Relaxed structures: Pb7S5Se2

In Pb7S5Se2, one Pb atom in 14 (site 1 of 4) was replaced by Al, Au or Bi. All runs used one cell of 28 atoms, in which the atoms and the lattice relaxed.

Pb7S5Se2 (P-1), relaxed in r2SCAN:
{"group": "P-1", "cell": {"a": 4.267, "b": 9.544, "c": 10.454, "alpha": 68.54, "beta": 89.92, "gamma": 77.2}, "sites": [["Pb", "1f", 0.5, 0, 0.5], ["Pb", "2i", 0.073, 0.8537, 0.2122], ["Pb", "2i", 0.2156, 0.5688, 0.6389], ["Pb", "2i", 0.3541, 0.2915, 0.0614], ["S", "1d", 0.5, 0, 0], ["S", "2i", 0.2163, 0.5656, 0.1485], ["S", "2i", 0.3576, 0.2833, 0.5732], ["Se", "2i", 0.0725, 0.8543, 0.7193]]}

Pb7S5Se2 (P-1), relaxed in PBEsol:
{"group": "P-1", "cell": {"a": 4.217, "b": 9.432, "c": 10.328, "alpha": 68.53, "beta": 89.87, "gamma": 77.19}, "sites": [["Pb", "1f", 0.5, 0, 0.5], ["Pb", "2i", 0.0733, 0.8535, 0.212], ["Pb", "2i", 0.2158, 0.5692, 0.6384], ["Pb", "2i", 0.3541, 0.2919, 0.0606], ["S", "1d", 0.5, 0, 0], ["S", "2i", 0.2166, 0.5647, 0.1489], ["S", "2i", 0.3578, 0.2827, 0.5732], ["Se", "2i", 0.0726, 0.854, 0.7196]]}

Pb7S5Se2 (P-1), relaxed in r2SCAN+rVV10:
{"group": "P-1", "cell": {"a": 4.244, "b": 9.491, "c": 10.392, "alpha": 68.54, "beta": 89.91, "gamma": 77.19}, "sites": [["Pb", "1f", 0.5, 0, 0.5], ["Pb", "2i", 0.0732, 0.8536, 0.2121], ["Pb", "2i", 0.2157, 0.5691, 0.6386], ["Pb", "2i", 0.3541, 0.2917, 0.0611], ["S", "1d", 0.5, 0, 0], ["S", "2i", 0.2167, 0.5649, 0.1489], ["S", "2i", 0.3579, 0.2829, 0.5733], ["Se", "2i", 0.0727, 0.8542, 0.7195]]}

Al substituting for Pb (site 1 of 4) in Pb7S5Se2 (P-1), 1 in 14, relaxed in r2SCAN:
28
Lattice="-0.0248 -8.4798 0.0097 9.2606 -2.0929 0.0348 -3.8555 4.2176 9.7106" pbc="T T T"
S 9.226 -4.236 0.105
S 8.437 -8.422 0.204
Pb 6.318 -4.207 0.739
S 4.256 -8.475 1.338
S 3.509 -4.233 1.556
Pb 0.419 0.062 1.926
Pb 0.397 -4.228 1.972
Se 6.98 -2.147 2.822
Se 6.863 -6.283 2.909
Pb 3.962 -6.352 3.473
Pb 3.972 -2.131 3.459
S 1.051 -2.041 4.089
S 0.926 -6.441 4.243
Pb -1.91 -2.118 4.869
Pb -1.924 2.099 4.889
S 4.423 -4.231 5.589
S 4.388 0.016 5.679
Pb 1.467 -0.019 6.033
Pb 1.465 -4.25 6.091
Se -1.429 -4.268 7.096
Se -1.432 -0.03 7.192
Pb 4.796 -6.33 7.625
Pb 4.843 -2.097 7.645
S 1.971 2.346 8.425
S 1.848 -2.343 8.486
Pb -0.856 -2.24 9.217
Pb -0.912 2.118 9.163
Al 2.283 -4.252 9.735

Al substituting for Pb (site 1 of 4) in Pb7S5Se2 (P-1), 1 in 14, relaxed in PBEsol (doubtful: this method may have relaxed the cell to another structure than the given one):
28
Lattice="-0.0297 -8.3729 0.0183 9.1137 -2.0608 -0.0372 -3.8692 4.1521 9.4782" pbc="T T T"
S 0.016 -2.105 0.028
S 8.543 -8.298 0.098
Al 6.158 -8.344 0.462
Pb 6.212 -4.162 0.57
S 3.898 -8.405 1.281
S 3.392 -4.163 1.391
Pb 0.494 0.055 1.943
Pb 0.452 -4.185 1.984
Se 6.772 -1.917 2.436
Se 6.632 -6.44 2.469
Pb 3.804 -6.288 3.399
Pb 3.844 -2.082 3.382
S 0.956 -1.996 4.046
S 0.888 -6.36 4.14
Pb 7.153 -4.179 4.622
Pb 7.16 -0.001 4.703
S 4.324 -4.188 5.385
S 4.27 0.015 5.43
Pb 1.413 -0.01 5.983
Pb 1.434 -4.19 6.086
Se -1.486 -4.159 6.78
Se -1.507 -0.112 6.828
Pb 4.669 -6.247 7.464
Pb 4.681 -2.101 7.459
S 1.931 2.395 8.314
S 1.787 -2.392 8.361
Pb -0.935 2.083 8.891
Pb -0.949 -2.194 8.97

Al substituting for Pb (site 1 of 4) in Pb7S5Se2 (P-1), 1 in 14, relaxed in r2SCAN+rVV10:
28
Lattice="-0.0209 -8.4296 0.0089 9.1979 -2.0845 0.0303 -3.835 4.1952 9.6215" pbc="T T T"
Al 6.102 -8.423 0.041
S 9.168 -4.216 0.087
S 8.405 -8.373 0.185
Pb 6.277 -4.191 0.71
S 4.206 -8.433 1.332
S 3.475 -4.207 1.522
Pb 0.466 0.063 1.918
Pb 0.426 -4.203 1.98
Se 6.809 -6.268 2.844
Se 6.943 -2.117 2.752
Pb 3.962 -2.108 3.437
Pb 3.924 -6.317 3.464
S 1.042 -2.02 4.041
S 0.921 -6.404 4.193
Pb -1.898 -2.104 4.806
Pb -1.924 2.086 4.838
S 4.396 -4.211 5.531
S 4.352 0.015 5.607
Pb 1.458 -4.216 6.045
Pb 1.452 -0.015 6.014
Se -1.421 -4.235 7.012
Se -1.432 -0.041 7.118
Pb 4.779 -6.298 7.572
Pb 4.797 -2.095 7.592
S 1.949 2.326 8.337
S 1.816 -2.326 8.404
Pb -0.916 2.106 9.09
Pb -0.901 -2.221 9.152

Al substituting for Pb (site 1 of 4) in Pb7S5Se2 (P-1), 1 in 14, relaxed in HSE06:
28
Lattice="0.0033 -8.4783 -0.0107 9.281 -2.1231 0.0667 -3.8362 4.2529 9.6846" pbc="T T T"
S -0.027 -2.133 0.067
S 8.462 -8.448 0.209
Pb 6.35 -4.234 0.775
S 4.308 -8.483 1.333
S 3.529 -4.252 1.561
Pb 0.384 0.07 1.922
Pb 0.423 -4.211 1.97
Se 6.909 -6.283 2.921
Se 6.98 -2.17 2.854
Pb 4.013 -6.355 3.471
Pb 3.987 -2.155 3.467
S 1.061 -2.039 4.068
S 0.969 -6.423 4.218
Pb -1.895 -2.099 4.857
Pb -1.906 2.113 4.892
S 4.471 -4.229 5.587
S 4.414 0.017 5.687
Pb 1.498 -0.016 5.992
Pb 1.498 -4.246 6.083
Se -1.39 -4.253 7.073
Se -1.394 0.006 7.163
Pb 4.845 -6.326 7.622
Pb 4.896 -2.09 7.635
S 1.994 2.361 8.41
S 1.92 -2.328 8.451
Pb -0.879 2.143 9.142
Pb -0.77 -2.216 9.181
Al 2.339 -4.237 9.697

Au substituting for Pb (site 1 of 4) in Pb7S5Se2 (P-1), 1 in 14, relaxed in r2SCAN:
28
Lattice="0.0065 -8.4368 -0.081 9.338 -2.1168 -0.0404 -3.9555 4.3133 9.6876" pbc="T T T"
S 0.017 -2.12 0.005
Au 6.363 -8.368 0.46
Pb 6.387 -4.211 0.54
S 3.215 -8.382 1.448
S 3.454 -4.2 1.36
Pb 0.485 -4.168 1.995
Pb 0.483 0.051 2.042
Se 6.668 -1.705 2.255
Se 6.871 -6.19 2.745
Pb 3.894 -6.316 3.413
Pb 3.877 -2.031 3.416
S 0.936 -2.191 4.04
S 0.973 -6.348 4.151
Pb -1.926 -2.071 4.786
Pb 7.28 0.039 4.768
S 4.428 -4.151 5.491
S 4.437 0.026 5.519
Pb 1.46 0.108 6.125
Pb 1.562 -4.176 6.182
Se -1.495 -4.112 6.783
Se -1.454 0.14 7.002
Pb 4.865 -6.218 7.559
Pb 4.869 -2.102 7.624
S 1.913 2.004 8.086
S 2.096 -2.392 8.507
Pb -0.966 -2.061 9.056
Pb -0.886 2.187 9.081
S -3.702 -2.071 9.57

Au substituting for Pb (site 1 of 4) in Pb7S5Se2 (P-1), 1 in 14, relaxed in PBEsol:
28
Lattice="0.0046 -8.3302 -0.0562 9.2059 -2.088 -0.0328 -3.8977 4.231 9.5332" pbc="T T T"
S 0.021 -2.094 -0.006
Au 6.261 -8.267 0.458
Pb 6.285 -4.16 0.543
S 3.229 -8.297 1.415
S 3.419 -4.149 1.375
Pb 0.489 -4.15 1.971
Pb 0.49 0.032 2.023
Se 6.605 -1.701 2.242
Se 6.771 -6.189 2.657
Pb 3.85 -6.246 3.384
Pb 3.827 -2.028 3.386
S 0.938 -2.137 4.022
S 0.95 -6.275 4.097
Pb 7.281 -4.132 4.65
Pb 7.202 0.015 4.701
S 4.384 -4.121 5.397
S 4.37 0.021 5.473
Pb 1.517 -4.131 6.093
Pb 1.455 0.074 6.062
Se -1.471 -4.075 6.707
Se -1.444 0.084 6.873
Pb 4.776 -6.163 7.47
Pb 4.799 -2.083 7.512
S 1.888 2.024 8.024
S 2.03 -2.361 8.364
Pb -0.954 -2.056 8.922
Pb -0.896 2.161 8.952
S -3.696 -2.052 9.477

Au substituting for Pb (site 1 of 4) in Pb7S5Se2 (P-1), 1 in 14, relaxed in r2SCAN+rVV10:
28
Lattice="0.0047 -8.3787 -0.0745 9.2685 -2.1003 -0.0373 -3.924 4.276 9.6187" pbc="T T T"
S 0.027 -2.108 0
Au 6.308 -8.305 0.452
Pb 6.329 -4.181 0.54
S 3.214 -8.329 1.433
S 3.437 -4.17 1.362
Pb 0.482 -4.166 1.98
Pb 0.479 0.04 2.036
Se 6.633 -1.7 2.248
Se 6.819 -6.168 2.713
Pb 3.872 -6.276 3.398
Pb 3.849 -2.027 3.402
S 0.939 -2.17 4.023
S 0.96 -6.315 4.128
Pb -1.931 -2.034 4.736
Pb 7.246 0.031 4.736
S 4.411 -4.129 5.446
S 4.404 0.026 5.5
Pb 1.534 -4.15 6.136
Pb 1.461 0.073 6.102
Se -1.481 -4.079 6.738
Se -1.446 0.125 6.952
Pb 4.815 -6.183 7.516
Pb 4.836 -2.084 7.573
S 1.902 2.005 8.046
S 2.059 -2.362 8.43
Pb -0.954 -2.051 8.991
Pb -0.89 2.191 9.028
S -3.696 -2.057 9.525

Au substituting for Pb (site 1 of 4) in Pb7S5Se2 (P-1), 1 in 14, relaxed in HSE06:
28
Lattice="-0.0028 -8.4256 -0.087 9.3375 -2.1038 -0.0402 -3.9498 4.3103 9.6779" pbc="T T T"
S 0.03 -2.12 0.029
Au 6.356 -8.336 0.469
Pb 6.373 -4.19 0.543
S 3.455 -4.2 1.326
S 3.197 -8.37 1.447
Pb 0.487 -4.145 2.004
Pb 0.48 0.044 2.033
Se 6.659 -1.703 2.266
Se 6.875 -6.171 2.732
Pb 3.873 -6.313 3.41
Pb 3.877 -2.009 3.408
S 0.918 -2.18 4.031
S 0.986 -6.335 4.155
Pb -1.926 -2.07 4.778
Pb 7.273 0.054 4.76
S 4.42 -4.142 5.508
S 4.451 0.025 5.475
Pb 1.464 0.128 6.125
Pb 1.56 -4.167 6.18
Se -1.5 -4.112 6.761
Se -1.441 0.138 6.973
Pb 4.87 -6.186 7.543
Pb 4.862 -2.104 7.618
S 1.914 2.013 8.081
S 2.111 -2.37 8.491
Pb -0.967 -2.045 9.04
Pb -0.916 2.184 9.073
S -3.689 -2.07 9.532

Bi substituting for Pb (site 1 of 4) in Pb7S5Se2 (P-1), 1 in 14, relaxed in r2SCAN:
28
Lattice="0.0722 -8.518 -0.0079 9.3269 -2.2082 -0.0145 -3.9687 4.3011 9.7007" pbc="T T T"
S 9.271 -8.581 0.015
S 0.036 -2.152 0.016
Bi 6.425 -8.572 0.568
Pb 6.384 -4.313 0.588
S 3.64 -8.552 1.381
S 3.486 -4.273 1.423
Pb 0.556 -4.252 2.017
Pb 0.529 -0.005 2.038
Se 6.901 -2.148 2.647
Se 6.889 -6.482 2.656
Pb 3.928 -6.411 3.483
Pb 3.904 -2.165 3.495
S 1.02 -6.438 4.183
S 1.01 -2.085 4.163
Pb -1.954 -2.109 4.87
Pb -1.984 2.15 4.857
S 4.472 -4.305 5.537
S 4.393 -0.018 5.552
Pb 1.489 -0.004 6.111
Pb 1.532 -4.272 6.185
Se -1.441 -4.227 6.944
Se -1.497 0 6.959
Pb 4.9 -6.418 7.601
Pb 4.865 -2.154 7.608
S 1.926 2.228 8.34
S 1.905 -2.256 8.366
Pb -0.953 -2.117 9.106
Pb -1.002 2.147 9.105

Bi substituting for Pb (site 1 of 4) in Pb7S5Se2 (P-1), 1 in 14, relaxed in PBEsol:
28
Lattice="0.0793 -8.412 -0.0077 9.2141 -2.1895 -0.0162 -3.9258 4.2512 9.5854" pbc="T T T"
S 9.169 -8.49 0.006
S 0.031 -2.114 0.007
Bi 6.358 -8.473 0.565
Pb 6.311 -4.265 0.566
S 3.595 -8.444 1.37
S 3.451 -4.225 1.408
Pb 0.569 -4.203 2.018
Pb 0.54 -0.009 2.02
Se 6.808 -6.41 2.619
Se 6.81 -2.124 2.612
Pb 3.883 -6.334 3.451
Pb 3.861 -2.141 3.463
S 1.004 -6.345 4.115
S 0.982 -2.075 4.103
Pb -1.925 -2.082 4.803
Pb -1.963 2.127 4.803
S 4.418 -4.249 5.467
S 4.344 -0.026 5.482
Pb 1.521 -4.222 6.102
Pb 1.476 -0.008 6.075
Se -1.418 -4.171 6.867
Se -1.472 0.002 6.876
Pb 4.848 -6.348 7.521
Pb 4.8 -2.131 7.523
S 1.879 -2.203 8.233
S 1.886 2.17 8.215
Pb -0.951 -2.085 9.006
Pb -0.996 2.119 8.999

Bi substituting for Pb (site 1 of 4) in Pb7S5Se2 (P-1), 1 in 14, relaxed in r2SCAN+rVV10:
28
Lattice="0.0762 -8.4717 -0.0091 9.2752 -2.201 -0.0159 -3.9495 4.2812 9.6433" pbc="T T T"
S 9.233 -8.542 0.006
S 0.032 -2.135 0.008
Bi 6.389 -8.528 0.568
Pb 6.35 -4.293 0.574
S 3.628 -8.506 1.37
S 3.472 -4.252 1.414
Pb 0.565 -4.232 2.024
Pb 0.535 -0.005 2.031
Se 6.853 -6.452 2.632
Se 6.863 -2.136 2.623
Pb 3.907 -6.377 3.469
Pb 3.886 -2.156 3.484
S 1.013 -6.396 4.146
S 0.999 -2.079 4.131
Pb -1.941 -2.096 4.836
Pb -1.979 2.141 4.831
S 4.449 -4.28 5.498
S 4.373 -0.022 5.516
Pb 1.526 -4.247 6.143
Pb 1.481 -0.004 6.102
Se -1.43 -4.201 6.901
Se -1.485 0.001 6.915
Pb 4.879 -6.39 7.566
Pb 4.832 -2.144 7.569
S 1.892 -2.229 8.295
S 1.904 2.202 8.273
Pb -0.964 -2.1 9.057
Pb -1 2.134 9.051

Bi substituting for Pb (site 1 of 4) in Pb7S5Se2 (P-1), 1 in 14, relaxed in HSE06:
28
Lattice="0.0142 -8.509 -0.0022 9.2913 -2.1427 0.0127 -3.904 4.2637 9.6744" pbc="T T T"
S 9.163 -8.5 0.039
S 0.016 -2.151 0.019
Bi 6.36 -8.52 0.589
Pb 6.346 -4.266 0.616
S 3.582 -8.526 1.396
S 3.46 -4.25 1.43
Pb 0.53 -4.242 2.011
Pb 0.526 -0.009 2.047
Se 6.842 -6.43 2.676
Se 6.875 -2.099 2.667
Pb 3.893 -6.381 3.496
Pb 3.89 -2.142 3.496
S 0.987 -6.435 4.185
S 1.001 -2.068 4.151
Pb -1.947 2.13 4.848
Pb -1.95 -2.124 4.859
S 4.445 -4.273 5.545
S 4.398 0.007 5.552
Pb 1.506 0.002 6.102
Pb 1.518 -4.265 6.188
Se -1.45 -4.234 6.936
Se -1.475 -0.017 6.949
Pb 4.864 -6.386 7.605
Pb 4.866 -2.125 7.617
S 1.955 2.251 8.338
S 1.905 -2.247 8.367
Pb -0.92 -2.13 9.087
Pb -0.957 2.131 9.092
